Relaxed structures: La5AgIn4

Films of La5AgIn4 with (110) faces were cut to different thicknesses. Each has the bulk's composition, and bare surfaces. The in-plane lattice was held at the bulk's, and all atoms relaxed.

The (110) surface of La5AgIn4 (P4/mmm), 5.2 Å film, relaxed in r2SCAN:
20
Lattice="21.268 0 0 0 5.3338 0 0 0 15.5978" pbc="T T F"
La 0 2.667 6.031
La 4.04 2.667 6.26
La 17.228 2.667 6.26
La 8.508 2.667 6.396
La 12.76 2.667 6.396
In 1.902 0 6.701
In 19.366 0 6.701
In 6.286 0 6.763
In 14.982 0 6.763
Ag 10.634 0 7.01
Ag 10.634 2.667 8.587
In 6.286 2.667 8.835
In 14.982 2.667 8.835
In 1.902 2.667 8.897
In 19.366 2.667 8.897
La 8.508 0 9.202
La 12.76 0 9.202
La 4.04 0 9.338
La 17.228 0 9.338
La 0 0 9.567

The (110) surface of La5AgIn4 (P4/mmm), 5.2 Å film, relaxed in PBEsol:
20
Lattice="21.256 0 0 0 5.1947 0 0 0 15.5978" pbc="T T F"
La 0 2.597 6.345
La 4.378 2.597 6.326
La 8.697 2.597 6.325
La 12.559 2.597 6.325
La 16.878 2.597 6.326
In 2.212 0 6.804
In 6.588 0 6.784
In 14.668 0 6.784
In 19.044 0 6.804
Ag 10.628 0 6.95
Ag 10.628 2.597 8.648
In 2.212 2.597 8.794
In 6.588 2.597 8.814
In 14.668 2.597 8.814
In 19.044 2.597 8.794
La 0 0 9.253
La 4.378 0 9.272
La 8.697 0 9.273
La 12.559 0 9.273
La 16.878 0 9.272

The (110) surface of La5AgIn4 (P4/mmm), 7.8 Å film, relaxed in r2SCAN:
30
Lattice="21.268 0 0 0 5.3338 0 0 0 18.1957" pbc="T T F"
La 8.694 2.667 6.36
La 12.574 2.667 6.36
In 2.204 0 6.527
In 6.604 0 6.53
In 14.664 0 6.53
In 19.064 0 6.527
La 0 2.667 6.541
La 4.434 2.667 6.505
La 16.834 2.667 6.505
Ag 10.634 0 6.567
La 0 0 9.098
La 4.387 0 9.098
La 8.782 0 9.098
La 12.486 0 9.098
La 16.881 0 9.098
In 2.22 2.667 9.098
In 6.655 2.667 9.098
Ag 10.634 2.667 9.098
In 14.613 2.667 9.098
In 19.048 2.667 9.098
Ag 10.634 0 11.629
In 2.204 0 11.669
In 6.604 0 11.665
In 14.664 0 11.665
In 19.064 0 11.669
La 0 2.667 11.654
La 4.434 2.667 11.69
La 16.834 2.667 11.69
La 8.694 2.667 11.835
La 12.574 2.667 11.835

The (110) surface of La5AgIn4 (P4/mmm), 7.8 Å film, relaxed in PBEsol:
30
Lattice="21.256 0 0 0 5.1947 0 0 0 18.1957" pbc="T T F"
La 8.726 2.597 6.401
La 12.53 2.597 6.401
In 2.217 0 6.628
In 6.623 0 6.602
Ag 10.628 0 6.591
In 14.633 0 6.602
In 19.039 0 6.628
La 0 2.597 6.631
La 4.464 2.597 6.602
La 16.792 2.597 6.602
La 0 0 9.098
La 4.408 0 9.098
La 8.787 0 9.098
La 12.468 0 9.098
La 16.848 0 9.098
In 2.229 2.597 9.098
In 6.679 2.597 9.098
Ag 10.628 2.597 9.098
In 14.577 2.597 9.098
In 19.027 2.597 9.098
In 2.217 0 11.568
In 6.623 0 11.594
Ag 10.628 0 11.605
In 14.633 0 11.594
In 19.039 0 11.568
La 0 2.597 11.565
La 4.464 2.597 11.593
La 16.792 2.597 11.593
La 8.726 2.597 11.795
La 12.53 2.597 11.795
